Relaxed structures: ZnSiSb2

One point defect at a time was put into ZnSiSb2: Si-on-Sb antisite (next to 1 Si and 3 Zn); F interstitial. The perfect cell has 28 atoms. Its lattice was held, and the atoms relaxed.

A neutral Si-on-Sb antisite (next to 1 Si and 3 Zn) in ZnSiSb2 (R3m), 28-atom cell, relaxed in PBE:
{"group": "R3", "cell": {"a": 11.471, "c": 21.08}, "sites": [["Sb", "3a", 0, 0, 0.7343], ["Sb", "9b", 0.0468, 0.8117, 0.3998], ["Sb", "9b", 0.0527, 0.8109, 0.8945], ["Sb", "9b", 0.1407, 0.4248, 0.2281], ["Sb", "9b", 0.1434, 0.43, 0.7363], ["Si", "3a", 0, 0, 0.231], ["Si", "3a", 0, 0, 0.342], ["Si", "9b", 0.0471, 0.8094, 0.0168], ["Si", "9b", 0.1419, 0.4275, 0.3503], ["Zn", "3a", 0, 0, 0.8645], ["Zn", "9b", 0.0489, 0.8097, 0.5309], ["Zn", "9b", 0.1582, 0.4489, 0.8693]]}

A neutral F interstitial in ZnSiSb2 (R3m), 28-atom cell, relaxed in PBE:
29
Lattice="-4.3356 -5.0063 -7.0266 -2.1678 6.2579 -7.0266 6.5034 -1.2516 -7.0266" pbc="T T T"
Zn -0.028 0.033 -20.906
F 0.829 2.053 -17.071
Sb -0.013 -2.447 -16.694
Sb -2.356 1.272 -16.717
Zn -0.106 -2.44 -13.993
Zn -2.232 1.292 -13.98
Zn 2.165 1.257 -13.864
Sb 2.059 -3.689 -13.328
Sb -4.367 0.011 -13.264
Sb -0.055 0.059 -13.32
Sb 2.117 3.784 -13.332
Si 1.726 -3.489 -10.804
Si 2.178 3.796 -10.763
Si -2.299 -3.777 -10.718
Si -4.277 -0.075 -10.7
Si -0.118 0.119 -10.744
Si -2.135 3.763 -10.694
Si 4.279 0.019 -10.59
Sb 1.985 -1.094 -9.653
Sb 0.02 2.574 -9.667
Sb -2.165 -1.29 -9.635
Sb -3.322 1.907 -9.288
Zn -2.23 -1.202 -6.864
Zn 2.085 -1.239 -6.925
Zn -0.052 2.52 -6.926
Sb 2.105 1.263 -6.26
Sb -0.071 -2.479 -6.234
Sb -2.174 1.271 -6.107
Sb -0.054 -0.017 -2.564
